Crystal record: Cr2Mn3Fe (Amm2)

The starting structure is that of Ti4V3Mn5 (Amm2), with Ti replaced by Cr, the Mn on one of its sites replaced by Fe, and V replaced by Mn.

VASP relaxed the atoms and the lattice in PBE, with PBE PAW potentials (Cr_pv, Mn_pv, Fe_pv), a 520 eV cutoff, Gaussian smearing of 0.1 eV and 4×7×7 k-points along the computed cell's own vectors. The spins are collinear and spin–orbit coupling is left out, so no moment has an orbital part. An atom's moment is the part within a sphere round it, so the atoms' moments needn't add up to the cell's. In a test, a search of spin orders like the one below ended with antiparallel spins for three in four known antiferromagnets, and with parallel ones for seven in eight ferromagnets.

Computing times, on virtual CPUs of a shared Intel Xeon server
Method | k-points | Work | Runs | Total CPU time
PBE (VASP) | 4×7×7 | 1 cell of 12 atoms, relaxed | 6 | 27 h
A total includes any relaxation, mostly from another method's geometry, and further runs for band edges, spin states, other properties or references, whose cells and meshes can differ.

The PBE formation energy is against the pure elements, each relaxed by the same method, and has no fitted corrections. In a test on known compounds, such values lay typically 0.05 eV per atom from measured enthalpies, and over 0.18 in one case of ten.

The crystal is orthorhombic (Amm2). Its 12-atom cell in JSON:
{"lattice_angstrom": [[7.4365, 0.0, 0.0], [0.0, 2.2922, 3.9417], [0.0, -2.2922, 3.9417]], "species": ["Cr", "Cr", "Cr", "Cr", "Mn", "Mn", "Mn", "Mn", "Mn", "Mn", "Fe", "Fe"], "fractional": [[0.6853, 0.6662, 0.6662], [0.8199, 0.3336, 0.3336], [0.1801, 0.3336, 0.3336], [0.3147, 0.6662, 0.6662], [0.7528, 0.0002, 0.0002], [0.2472, 0.0002, 0.0002], [0.5, 0.1729, 0.1729], [0.5, 0.6508, 0.1738], [0.5, 0.1738, 0.6508], [0.0, 0.8264, 0.8264], [0.0, 0.3479, 0.8281], [0.0, 0.8281, 0.3479]]}

Spin moments in μB, in the same order of atoms:
PBE: 0.11 0.08 0.08 0.11 −0.03 −0.03 0.00 −0.02 −0.02 −0.01 −0.12 −0.12

Net spin moment of the 12-atom cell: PBE gives 0.03 μB
Formation energy: PBE gives 0.121 eV/atom
Volume: PBE gives 11.20 Å³ per atom

In PBE the state given has antiparallel spins that cancel, and no gap or one of under 0.1 eV. Its spins started with sizes of 3 μB on Cr, 4 μB on Mn and 3 μB on Fe. The crystal was first relaxed from a start with parallel spins, and two other patterns of signs were then tried at that geometry. The first state is the one given. The nearest other had parallel spins, with a net moment of 0.11 μB for this cell, and lay within 1 meV per atom of Cr, Fe or Mn of it, above or below. So small a difference leaves the true order open. The relaxation kept the symmetry of the atoms and their starting spins. Any distortions of under 0.02 Å were then averaged out.

As the formation energy is positive, the crystal is unstable against its elements in this method.